Relaxed structures: Co2GaAs

Films of Co2GaAs with (001) faces were cut to different thicknesses. Each has the bulk's composition, and bare surfaces. Indices refer to the conventional cell of the ordered crystal (P21). The in-plane lattice was held at the bulk's, and all atoms relaxed.

The (001) surface of Co2GaAs (P21), 4.7 Å film, relaxed in PBE (VASP):
8
Lattice="4.6234 0 0 0 4.6376 0 0 0 16.5534" pbc="T T F"
As 1.44 3.929 6.689
Co 0.768 1.594 6.829
Ga 3.111 1.665 7.391
Co 3.927 3.967 7.681
Co 1.616 0.186 8.872
Ga 0.8 2.488 9.162
Co 3.08 2.559 9.724
As 3.751 0.224 9.864

The (001) surface of Co2GaAs (P21), 9.4 Å film, relaxed in PBE (VASP):
16
Lattice="4.6234 0 0 0 4.6376 0 0 0 21.2716" pbc="T T F"
As 1.466 3.867 6.651
Co 0.755 1.509 6.805
Ga 3.095 1.622 7.385
Co 3.945 3.885 7.676
Co 1.673 0.137 8.891
Ga 0.766 2.415 9.014
As 3.837 0.142 9.799
Co 2.956 2.585 10.05
Co 0.645 1.326 11.221
As 1.525 3.769 11.472
Ga 3.078 1.496 12.257
Co 3.985 3.774 12.38
Co 1.634 0.026 13.595
Ga 0.784 2.289 13.887
Co 3.067 2.402 14.467
As 3.777 0.044 14.621

The (001) surface of Co2GaAs (P21), 14.2 Å film, relaxed in PBE (VASP):
24
Lattice="4.6234 0 0 0 4.6376 0 0 0 25.9898" pbc="T T F"
As 1.466 3.88 6.656
Co 0.76 1.523 6.799
Ga 3.099 1.628 7.39
Co 3.945 3.89 7.665
Co 1.671 0.146 8.9
Ga 0.768 2.422 9.015
As 3.841 0.148 9.786
Co 2.958 2.588 10.06
Co 0.625 1.329 11.224
As 1.546 3.79 11.451
Ga 3.044 1.489 12.282
Co 4.016 3.709 12.346
Co 1.704 4.598 13.644
Ga 0.733 2.18 13.708
As 3.857 4.517 14.538
Co 2.937 2.34 14.766
Co 0.646 1.081 15.93
As 1.529 3.521 16.204
Ga 3.079 1.247 16.975
Co 3.983 3.523 17.09
Co 1.634 4.416 18.324
Ga 0.788 2.041 18.6
Co 3.072 2.146 19.191
As 3.778 4.427 19.334
